Relaxed structures: WMn

Films of WMn with (010) faces were cut to different thicknesses. Each has the bulk's composition, and bare surfaces. Indices refer to the conventional cell of the ordered crystal (Cmm2). On the cubic axes of the simpler crystal in which Mn and W aren't told apart, (010) is of the type {110}. The in-plane lattice was held at the bulk's, and all atoms relaxed.

WMn (Cmm2), spin-polarized, relaxed in PBEsol:
{"group": "Cmm2", "cell": {"a": 3.121, "b": 4.248, "c": 12.117}, "sites": [["Mn", "2a", 0, 0, 0.0079], ["Mn", "2a", 0, 0, 0.341], ["Mn", "2b", 0, 0.5, 0.4844], ["W", "2a", 0, 0, 0.6517], ["W", "2b", 0, 0.5, 0.1746], ["W", "2b", 0, 0.5, 0.8403]]}

The (010) surface of WMn (Cmm2), 4.2 Å film, spin-polarized, relaxed in PBEsol:
12
Lattice="3.1206 0 0 0 12.1153 0 0 0 15.1242" pbc="T T F"
W 0 2.1 6.429
Mn 1.56 0.197 6.647
Mn 0 5.89 6.576
W 1.56 7.931 6.555
W 0 10.196 6.57
Mn 1.56 3.974 6.685
Mn 0 3.974 8.439
Mn 0 0.197 8.477
Mn 1.56 5.89 8.548
W 0 7.931 8.569
W 1.56 10.196 8.555
W 1.56 2.1 8.695

The (010) surface of WMn (Cmm2), 6.4 Å film, spin-polarized, relaxed in PBEsol:
18
Lattice="3.1206 0 0 0 12.1153 0 0 0 17.2485" pbc="T T F"
W 0 2.125 6.469
W 1.56 7.932 6.471
W 0 10.158 6.476
Mn 1.56 0.096 6.66
Mn 0 5.94 6.745
Mn 1.56 4.053 6.757
Mn 0 0.07 8.624
W 1.56 2.057 8.624
Mn 0 4.072 8.624
Mn 1.56 5.927 8.624
W 0 7.967 8.624
W 1.56 10.163 8.624
Mn 1.56 4.053 10.492
Mn 0 5.94 10.504
Mn 1.56 0.096 10.589
W 0 2.125 10.779
W 1.56 7.932 10.778
W 0 10.158 10.772

The (010) surface of WMn (Cmm2), 8.5 Å film, spin-polarized, relaxed in PBEsol:
24
Lattice="3.1206 0 0 0 12.1153 0 0 0 19.3727" pbc="T T F"
W 0 2.167 6.485
W 1.56 7.939 6.453
W 0 10.149 6.454
Mn 1.56 0.108 6.611
Mn 0 5.91 6.718
Mn 1.56 4.07 6.804
W 1.56 2.063 8.614
W 0 7.943 8.585
W 1.56 10.166 8.583
Mn 0 0.061 8.651
Mn 0 4.089 8.691
Mn 1.56 5.911 8.731
Mn 0 5.911 10.642
Mn 1.56 0.061 10.722
Mn 1.56 4.089 10.681
W 0 2.063 10.759
W 1.56 7.943 10.788
W 0 10.166 10.79
Mn 0 4.07 12.569
Mn 1.56 5.91 12.654
Mn 0 0.108 12.761
W 1.56 2.167 12.887
W 0 7.939 12.92
W 1.56 10.149 12.919
